Magnetic moments of BaSrFeF6 (Aea2)

The starting structure is that of BaSrPdF6 (Aea2), with Pd replaced by Fe.

Method
VASP relaxed the atoms and the lattice in PBE+U, with PBE PAW potentials (F, Fe_pv, Sr_sv, Ba_sv_GW), a 520 eV cutoff, Gaussian smearing of 0.05 eV, U = 5.3 eV on Fe d and 4×4×4 k-points along the computed cell's own vectors. r2SCAN was run once at that geometry, with no U, from the same starting spins. The spins are collinear and spin–orbit coupling is left out, so no moment has an orbital part. An atom's moment is the part within a sphere round it, so the atoms' moments needn't add up to the cell's. In a test, such moments on V to Ni lay typically 0.2 to 0.4 μB from measured ordered moments. In a test, a search of spin orders like the one below ended with antiparallel spins for three in four known antiferromagnets, and with parallel ones for seven in eight ferromagnets.

Computing times, on virtual CPUs of a shared Intel Xeon server
Method | k-points | Work | Runs | Total CPU time
PBE+U (VASP) | 4×4×4 | 1 cell of 18 atoms, relaxed | 3 | 2.4 h
r2SCAN (VASP) | 4×4×4 | 1 cell of 18 atoms, fixed geometry | 1 | 1.9 h
A total includes any relaxation, mostly from another method's geometry, and further runs for band edges, spin states, other properties or references, whose cells and meshes can differ.

The PBE+U formation energy is against the pure elements, each relaxed by the same method but with no U on Fe. It includes the fitted corrections of Wang et al. (2021) that the Materials Project uses: −0.462 eV for each F and −2.256 eV for each Fe. In a test on known compounds, such values lay typically 0.05 eV per atom from measured enthalpies, and over 0.18 in one case of ten. It doesn't show whether the crystal is stable against other compounds.

Structure
The crystal is orthorhombic, Aea2 (No. 41), with a = 5.964 Å, b = 5.968 Å, c = 17.356 Å. These and the sites are of the conventional cell, and the computed one has 18 atoms.

Element | Site | Position | Spin moment in PBE+U (μB) | Spin moment in r2SCAN (μB)
F | 8b | 0.2514, 0.2565, 0.2565 | 0.00 | 0.00
F | 8b | 0.3331, 0.1662, 0.0777 | 0.03 | 0.05
F | 8b | 0.1732, 0.1724, 0.4167 | 0.03 | 0.05
Fe | 4a | 0, 0, 0.4958 | 3.78 | 3.72
Sr | 4a | 0, 0, 0.8391 | 0.00 | 0.00
Ba | 4a | 0, 0, 0.1633 | 0.00 | 0.00

Results
Property | Method and value
Net spin moment of the 18-atom cell | PBE+U gives 8.00 μB, r2SCAN gives 8.00 μB
Formation energy | PBE+U gives −3.647 eV/atom
Volume | PBE+U gives 17.16 Å³ per atom

In PBE+U the state given has parallel spins, and a gap at the computed k-points. Its spins started with sizes of 5 μB on Fe. The crystal was first relaxed from a start with parallel spins, and one other pattern of signs was then tried at that geometry. The first state is the one given. The other had antiparallel spins that cancel, and lay within 1 meV per atom of Fe of it, above or below. So small a difference leaves the true order open. The relaxation kept the symmetry of the atoms and their starting spins. Any distortions of under 0.02 Å were then averaged out.